Relaxed structures: Li4FeN2

In Li4FeN2, every Fe atom was replaced by Co or Ni. Each began in the structure of Li4FeN2, and the atoms and the lattice relaxed within its symmetry.

Li4FeN2 (Immm), spin-polarized, relaxed in r2SCAN (doubtful: two programs disagree under PBEsol):
{"group": "Immm", "cell": {"a": 3.402, "b": 5.102, "c": 9.988}, "sites": [["Fe", "2a", 0, 0, 0], ["Li", "8l", 0, 0.2658, 0.3297], ["N", "4i", 0, 0, 0.1775]]}

Li4FeN2 (Immm), spin-polarized, relaxed in PBEsol (doubtful: two programs disagree under PBEsol):
{"group": "Immm", "cell": {"a": 3.353, "b": 5.115, "c": 9.583}, "sites": [["Fe", "2a", 0, 0, 0], ["Li", "8l", 0, 0.2588, 0.341], ["N", "4i", 0, 0, 0.178]]}

Li4FeN2 (Immm), spin-polarized, relaxed in r2SCAN+rVV10 (doubtful: this method may have relaxed the cell to another structure than the given one):
{"group": "Immm", "cell": {"a": 3.389, "b": 5.073, "c": 9.985}, "sites": [["Fe", "2a", 0, 0, 0], ["Li", "8l", 0, 0.2646, 0.3302], ["N", "4i", 0, 0, 0.1774]]}

Li4FeN2 (Immm), spin-polarized, relaxed in HSE06 (doubtful):
{"group": "Immm", "cell": {"a": 3.376, "b": 5.095, "c": 10.328}, "sites": [["Fe", "2a", 0, 0, 0], ["Li", "8l", 0, 0.2671, 0.322], ["N", "4i", 0, 0, 0.1757]]}

Li4CoN2 (Immm), spin-polarized, relaxed in PBEsol (doubtful: two programs disagree under PBEsol):
{"group": "Immm", "cell": {"a": 3.352, "b": 5.132, "c": 9.576}, "sites": [["Co", "2a", 0, 0, 0], ["Li", "8l", 0, 0.2628, 0.3387], ["N", "4i", 0, 0, 0.1793]]}

Li4CoN2 (Immm), spin-polarized, relaxed in r2SCAN+rVV10:
{"group": "Immm", "cell": {"a": 3.417, "b": 5.103, "c": 9.972}, "sites": [["Co", "2a", 0, 0, 0], ["Li", "8l", 0, 0.2695, 0.3273], ["N", "4i", 0, 0, 0.1774]]}

Li4CoN2 (Immm), spin-polarized, relaxed in HSE06:
{"group": "Immm", "cell": {"a": 3.453, "b": 5.104, "c": 10.047}, "sites": [["Co", "2a", 0, 0, 0], ["Li", "8l", 0, 0.2737, 0.3228], ["N", "4i", 0, 0, 0.1766]]}

Li4NiN2 (Immm), spin-polarized, not the ground state, relaxed in PBEsol (doubtful: two programs disagree under PBEsol):
{"group": "Immm", "cell": {"a": 3.41, "b": 5.123, "c": 9.659}, "sites": [["Li", "8l", 0, 0.2692, 0.3337], ["N", "4i", 0, 0, 0.1798], ["Ni", "2a", 0, 0, 0]]}

Li4NiN2 (Immm), spin-polarized, not the ground state, relaxed in r2SCAN+rVV10:
{"group": "Immm", "cell": {"a": 3.432, "b": 5.127, "c": 9.696}, "sites": [["Li", "8l", 0, 0.2713, 0.3313], ["N", "4i", 0, 0, 0.1792], ["Ni", "2a", 0, 0, 0]]}

Li4NiN2 (Immm), spin-polarized, not the ground state, relaxed in HSE06:
{"group": "Immm", "cell": {"a": 3.453, "b": 5.133, "c": 9.796}, "sites": [["Li", "8l", 0, 0.275, 0.3262], ["N", "4i", 0, 0, 0.178], ["Ni", "2a", 0, 0, 0]]}
